Relaxed structures: NbW2Mo2

Biaxial strain was applied to NbW2Mo2 in the (001) plane. Positive strain is tensile. Indices refer to the conventional cell of the ordered crystal (Fmm2). The atoms and the rest of the lattice relaxed, so that the only stress is the imposed one.

NbW2Mo2 (Fmm2), -1.5% biaxial strain in the (001) plane, relaxed in PBEsol (VASP):
{"group": "Fmm2", "cell": {"a": 3.115, "b": 4.409, "c": 22.722}, "sites": [["Mo", "4a", 0, 0, 0.0026], ["Mo", "4a", 0, 0, 0.1991], ["Nb", "4a", 0, 0, 0.4003], ["W", "4a", 0, 0, 0.6007], ["W", "4a", 0, 0, 0.7974]]}

NbW2Mo2 (Fmm2), -0.75% biaxial strain in the (001) plane, relaxed in PBEsol (VASP):
{"group": "Fmm2", "cell": {"a": 3.139, "b": 4.443, "c": 22.565}, "sites": [["Mo", "4a", 0, 0, 0.8009], ["Mo", "4a", 0, 0, 0.9975], ["Nb", "4a", 0, 0, 0.5997], ["W", "4a", 0, 0, 0.2025], ["W", "4a", 0, 0, 0.3994]]}

NbW2Mo2 (Fmm2), +0.75% biaxial strain in the (001) plane, relaxed in PBEsol (VASP):
{"group": "Fmm2", "cell": {"a": 3.186, "b": 4.51, "c": 22.258}, "sites": [["Mo", "4a", 0, 0, 0.8008], ["Mo", "4a", 0, 0, 0.9975], ["Nb", "4a", 0, 0, 0.5997], ["W", "4a", 0, 0, 0.2025], ["W", "4a", 0, 0, 0.3995]]}

NbW2Mo2 (Fmm2), +1.5% biaxial strain in the (001) plane, relaxed in PBEsol (VASP):
{"group": "Fmm2", "cell": {"a": 3.21, "b": 4.543, "c": 22.106}, "sites": [["Mo", "4a", 0, 0, 0.0025], ["Mo", "4a", 0, 0, 0.1992], ["Nb", "4a", 0, 0, 0.4003], ["W", "4a", 0, 0, 0.6004], ["W", "4a", 0, 0, 0.7976]]}

NbW2Mo2 (Fmm2), +1.5% biaxial strain in the (001) plane, other dimensions held, relaxed in PBEsol (VASP):
{"group": "Fmm2", "cell": {"a": 3.21, "b": 4.543, "c": 22.409}, "sites": [["Mo", "4a", 0, 0, 0.0027], ["Mo", "4a", 0, 0, 0.1992], ["Nb", "4a", 0, 0, 0.4003], ["W", "4a", 0, 0, 0.6005], ["W", "4a", 0, 0, 0.7974]]}
